Relaxed structures: Pb2ZnGe2O7

Hydrostatic pressure was applied to Pb2ZnGe2O7. The atoms and the lattice relaxed at each pressure.

Pb2ZnGe2O7 (P-421m), relaxed in PBEsol (VASP):
{"group": "P-42_1m", "cell": {"a": 8.197, "c": 5.394}, "sites": [["Ge", "4e", 0.1459, 0.3541, 0.0408], ["O", "2c", 0, 0.5, 0.1471], ["O", "4e", 0.1519, 0.3481, 0.7196], ["O", "8f", 0.0885, 0.1756, 0.2041], ["Pb", "4e", 0.1723, 0.6723, 0.5098], ["Zn", "2a", 0, 0, 0]]}

Pb2ZnGe2O7 (P-421m), at 3 GPa, relaxed in r2SCAN (VASP):
{"group": "P-42_1m", "cell": {"a": 8.126, "c": 5.35}, "sites": [["Ge", "4e", 0.148, 0.352, 0.0422], ["O", "2c", 0, 0.5, 0.1345], ["O", "4e", 0.1576, 0.3424, 0.7207], ["O", "8f", 0.087, 0.1753, 0.2083], ["Pb", "4e", 0.1683, 0.6683, 0.5085], ["Zn", "2a", 0, 0, 0]]}

Pb2ZnGe2O7 (P-421m), at 3 GPa, relaxed in PBEsol (VASP):
{"group": "P-42_1m", "cell": {"a": 8.102, "c": 5.323}, "sites": [["Ge", "4e", 0.1475, 0.3525, 0.0418], ["O", "2c", 0, 0.5, 0.1451], ["O", "4e", 0.1534, 0.3466, 0.7174], ["O", "8f", 0.0869, 0.1748, 0.2099], ["Pb", "4e", 0.168, 0.668, 0.5083], ["Zn", "2a", 0, 0, 0]]}

Pb2ZnGe2O7 (P-421m), at 6 GPa, relaxed in r2SCAN (VASP):
{"group": "P-42_1m", "cell": {"a": 8.041, "c": 5.29}, "sites": [["Ge", "4e", 0.1501, 0.3499, 0.0432], ["O", "2c", 0, 0.5, 0.1272], ["O", "4e", 0.1619, 0.3381, 0.7196], ["O", "8f", 0.0855, 0.1745, 0.2142], ["Pb", "4e", 0.164, 0.664, 0.5084], ["Zn", "2a", 0, 0, 0]]}

Pb2ZnGe2O7 (P-421m), at 6 GPa, relaxed in PBEsol (VASP):
{"group": "P-42_1m", "cell": {"a": 8.018, "c": 5.264}, "sites": [["Ge", "4e", 0.1496, 0.3504, 0.0425], ["O", "2c", 0, 0.5, 0.1387], ["O", "4e", 0.1569, 0.3431, 0.7158], ["O", "8f", 0.0854, 0.174, 0.2155], ["Pb", "4e", 0.164, 0.664, 0.5081], ["Zn", "2a", 0, 0, 0]]}

Pb2ZnGe2O7 (P-421m), at 9 GPa, relaxed in r2SCAN (VASP):
{"group": "P-42_1m", "cell": {"a": 7.956, "c": 5.231}, "sites": [["Ge", "4e", 0.1528, 0.3472, 0.0442], ["O", "2c", 0, 0.5, 0.1131], ["O", "4e", 0.169, 0.331, 0.7192], ["O", "8f", 0.0842, 0.1736, 0.2209], ["Pb", "4e", 0.1588, 0.6588, 0.51], ["Zn", "2a", 0, 0, 0]]}

Pb2ZnGe2O7 (P-421m), at 9 GPa, relaxed in PBEsol (VASP):
{"group": "P-42_1m", "cell": {"a": 7.936, "c": 5.207}, "sites": [["Ge", "4e", 0.1523, 0.3477, 0.0435], ["O", "2c", 0, 0.5, 0.1255], ["O", "4e", 0.1638, 0.3362, 0.7151], ["O", "8f", 0.0839, 0.1732, 0.2222], ["Pb", "4e", 0.159, 0.659, 0.5094], ["Zn", "2a", 0, 0, 0]]}
